Orthorhombic TiTaVNbO8 from first principles

TiTaVNbO8 was built from TiV2NbO8 (Pm; itself made from VO2 by substitution) by replacing 50% of the V by Ta in an ordered pattern.

We optimised the atoms and lattice with plane-wave PBEsol in VASP, keeping the symmetry. We then ran r2SCAN (VASP) on the result. For comparison we relaxed it with the machine-learned potential MACE-MPA-0.

Computing times, on virtual CPUs of a shared Intel Xeon server
Method | k-points | One run
PBEsol (VASP) | 5×8×4 | 3.2 min on 8 CPUs
r2SCAN (VASP) | 5×8×4 | 9.5 min on 8 CPUs
HSE06 (VASP) | 3×5×2 | 32 min on 16 CPUs
MACE-MPA-0 | n/a | under 1 s on 1 CPU
One run is the wall time to compute the 12-atom cell from scratch, at fixed geometry with those k-points, plus any analysis of its bands, orbitals and charges, which differs between methods.

PBEsol often misses the gap of magnetic compounds like this one. The density of states is a broadened average over interpolated bands, and can be 20% or more from the value at the Fermi level itself. The spins were started parallel, and another order may lie lower.

The crystal is orthorhombic (Pmm2). Its primitive cell in JSON:
{"lattice_angstrom": [[0.0003, 0.0, -6.0789], [0.0, 3.8944, 0.0], [9.0383, 0.0, 0.0005]], "species": ["O", "O", "O", "O", "O", "O", "O", "O", "Ti", "Ta", "V", "Nb"], "fractional": [[0.0, 0.5, 0.9134], [0.2433, 0.0, 0.7368], [0.7515, 0.5, 0.2627], [0.0, 0.0, 0.081], [0.5, 0.5, 0.5917], [0.7567, 0.0, 0.7368], [0.2485, 0.5, 0.2627], [0.5, 0.0, 0.413], [0.5, 0.0, 0.6173], [0.0, 0.0, 0.8553], [0.5, 0.5, 0.3795], [0.0, 0.5, 0.15]]}

At 0 K, MACE-MPA-0 finds it unstable, with imaginary vibration at the zone centre (down to 48i cm⁻¹).

Method | Formation energy (eV/atom) | Spin moment per atom (μB) | Volume per atom (Å³) | Density of states within 0.4 eV of E_F (states/eV per atom)
PBEsol | −2.657 | 0.21 | 17.83 | 0.38
MACE-MPA-0 | n/a | n/a | 18.89 | n/a
r2SCAN | n/a | 0.24 | n/a | 0.26

It has no band gap in PBEsol, and the states at the Fermi level are mainly V d and Ti d.